Relaxed structures: Ca2Pd3Si

In Ca2Pd3Si, every Si atom was replaced by Ga or Ge. Each began in the structure of Ca2Pd3Si, and the atoms and the lattice relaxed within its symmetry.

Ca2Pd3Si (R-3m), relaxed in LDA (GPAW):
{"group": "R-3m", "cell": {"a": 5.492, "c": 11.863}, "sites": [["Ca", "6c", 0, 0, 0.3728], ["Pd", "9d", 0, 0.5, 0.5], ["Si", "3a", 0, 0, 0]]}

Ca2Pd3Si (R-3m), relaxed in SCAN+rVV10 (VASP):
{"group": "R-3m", "cell": {"a": 5.57, "c": 11.919}, "sites": [["Ca", "6c", 0, 0, 0.3723], ["Pd", "9d", 0, 0.5, 0.5], ["Si", "3a", 0, 0, 0]]}

Ca2Pd3Si (R-3m), relaxed in SCAN (VASP):
{"group": "R-3m", "cell": {"a": 5.583, "c": 11.944}, "sites": [["Ca", "6c", 0, 0, 0.3726], ["Pd", "9d", 0, 0.5, 0.5], ["Si", "3a", 0, 0, 0]]}

Ca2Pd3Si (R-3m), relaxed in WC (SIESTA):
{"group": "R-3m", "cell": {"a": 5.552, "c": 12.025}, "sites": [["Ca", "6c", 0, 0, 0.3723], ["Pd", "9d", 0, 0.5, 0.5], ["Si", "3a", 0, 0, 0]]}

Ca2Pd3Ga (R-3m), relaxed in SCAN+rVV10 (VASP):
{"group": "R-3m", "cell": {"a": 5.577, "c": 12.256}, "sites": [["Ca", "6c", 0, 0, 0.3736], ["Ga", "3a", 0, 0, 0], ["Pd", "9d", 0, 0.5, 0.5]]}

Ca2Pd3Ga (R-3m), relaxed in SCAN (VASP):
{"group": "R-3m", "cell": {"a": 5.588, "c": 12.29}, "sites": [["Ca", "6c", 0, 0, 0.3727], ["Ga", "3a", 0, 0, 0], ["Pd", "9d", 0, 0.5, 0.5]]}

Ca2Pd3Ga (R-3m), relaxed in WC (SIESTA):
{"group": "R-3m", "cell": {"a": 5.576, "c": 12.286}, "sites": [["Ca", "6c", 0, 0, 0.3729], ["Ga", "3a", 0, 0, 0], ["Pd", "9d", 0, 0.5, 0.5]]}

Ca2Pd3Ge (R-3m), relaxed in LDA (GPAW):
{"group": "R-3m", "cell": {"a": 5.501, "c": 12.113}, "sites": [["Ca", "6c", 0, 0, 0.373], ["Ge", "3a", 0, 0, 0], ["Pd", "9d", 0, 0.5, 0.5]]}

Ca2Pd3Ge (R-3m), relaxed in SCAN+rVV10 (VASP):
{"group": "R-3m", "cell": {"a": 5.583, "c": 12.169}, "sites": [["Ca", "6c", 0, 0, 0.3733], ["Ge", "3a", 0, 0, 0], ["Pd", "9d", 0, 0.5, 0.5]]}

Ca2Pd3Ge (R-3m), relaxed in SCAN (VASP):
{"group": "R-3m", "cell": {"a": 5.605, "c": 12.187}, "sites": [["Ca", "6c", 0, 0, 0.3723], ["Ge", "3a", 0, 0, 0], ["Pd", "9d", 0, 0.5, 0.5]]}
